Tetragonal Ba2Mg4AlSn3 from first principles

Ba2Mg4AlSn3 was derived from Ba2Mg4GaSn3 (P-4m2) by replacing Ga by Al.

Method
VASP relaxed the cell in r2SCAN, with PBE PAW potentials (Mg, Al, Sn_d, Ba_sv_GW), a 520 eV cutoff, Gaussian smearing of 0.1 eV. A copy was also relaxed with PBEsol (VASP) and the machine-learned potential PET-OMat-S.

Computing times, on virtual CPUs of a shared Intel Xeon server
Method | k-points | One run
r2SCAN (VASP) | 7×7×3 | 5.6 min on 1 CPU
PBEsol (VASP) | 7×7×3 | 3.6 min on 1 CPU
MGGAC (VASP) | 7×7×3 | 5.3 min on 1 CPU
PET-OMat-S | n/a | under 1 s on 1 CPU
One run is the wall time to compute the 10-atom cell from scratch, at fixed geometry with those k-points, plus any analysis of its bands, orbitals and charges, which differs between methods.

The density of states is a broadened average over interpolated bands, and can be 20% or more from the value at the Fermi level itself.

Structure
{"space_group": "P-4m2 (No. 115)", "abc_angstrom": [4.813, 4.813, 12.313], "angles": [90, 90, 90], "sites": [["Mg", "1a", 0, 0, 0], ["Mg", "1b", 0.5, 0.5, 0], ["Mg", "2g", 0.5, 0, 0.367], ["Al", "1c", 0.5, 0.5, 0.5], ["Sn", "1d", 0, 0, 0.5], ["Sn", "2g", 0.5, 0, 0.1364], ["Ba", "2g", 0, 0.5, 0.2514]]}

Stability
At 0 K, PET-OMat-S finds it unstable, with imaginary vibration at the zone centre (down to 45i cm⁻¹).

Properties
Method | Formation energy (eV/atom) | Volume per atom (Å³) | Density of states at E_F (states/eV per atom)
r2SCAN | −0.482 | 28.52 | 0.33
PBEsol | −0.446 | 27.71 | 0.34
PET-OMat-S | −0.410 | 29.05 | n/a

It has no band gap in r2SCAN, and the states at the Fermi level are mainly Sn p.